Relaxed structures: Y2ScInN4

In Y2ScInN4, one In atom in 4 was replaced by Mg or Sn. All runs used one cell of 32 atoms, in which the atoms and the lattice relaxed.

Mg substituting for In in Y2ScInN4 (C2/m), 1 in 4, relaxed in PBEsol:
{"group": "P-1", "cell": {"a": 7.397, "b": 7.435, "c": 8.768, "alpha": 91.09, "beta": 114.3, "gamma": 106.78}, "sites": [["In", "1h", 0.5, 0.5, 0.5], ["In", "2i", 0.0063, 0.7533, 0.7531], ["Mg", "1d", 0.5, 0, 0], ["N", "2i", 0.0588, 0.9663, 0.3525], ["N", "2i", 0.0616, 0.4675, 0.8538], ["N", "2i", 0.1886, 0.4004, 0.5341], ["N", "2i", 0.1909, 0.9016, 0.0358], ["N", "2i", 0.3109, 0.3504, 0.2164], ["N", "2i", 0.3141, 0.8514, 0.7164], ["N", "2i", 0.4397, 0.783, 0.3963], ["N", "2i", 0.4414, 0.2809, 0.8977], ["Sc", "2i", 0.2519, 0.6293, 0.1232], ["Sc", "2i", 0.2529, 0.1234, 0.6288], ["Y", "2i", 0.1251, 0.6864, 0.4363], ["Y", "2i", 0.1274, 0.1858, 0.9377], ["Y", "2i", 0.3745, 0.0636, 0.3118], ["Y", "2i", 0.3753, 0.5653, 0.8141]]}

Sn substituting for In in Y2ScInN4 (C2/m), 1 in 4, relaxed in PBEsol:
{"group": "P-1", "cell": {"a": 7.403, "b": 7.449, "c": 8.772, "alpha": 90.85, "beta": 114.4, "gamma": 107.01}, "sites": [["In", "1h", 0.5, 0.5, 0.5], ["In", "2i", 0.0016, 0.2518, 0.251], ["N", "2i", 0.0586, 0.465, 0.8513], ["N", "2i", 0.0612, 0.9671, 0.3534], ["N", "2i", 0.1886, 0.3997, 0.5341], ["N", "2i", 0.1976, 0.9027, 0.0316], ["N", "2i", 0.3106, 0.351, 0.2156], ["N", "2i", 0.3165, 0.853, 0.7263], ["N", "2i", 0.4399, 0.7829, 0.3981], ["N", "2i", 0.44, 0.2754, 0.901], ["Sc", "2i", 0.2481, 0.1252, 0.6235], ["Sc", "2i", 0.2494, 0.6233, 0.1264], ["Sn", "1d", 0.5, 0, 0], ["Y", "2i", 0.123, 0.1874, 0.9359], ["Y", "2i", 0.1267, 0.6873, 0.4373], ["Y", "2i", 0.3739, 0.064, 0.3155], ["Y", "2i", 0.3741, 0.5604, 0.8133]]}
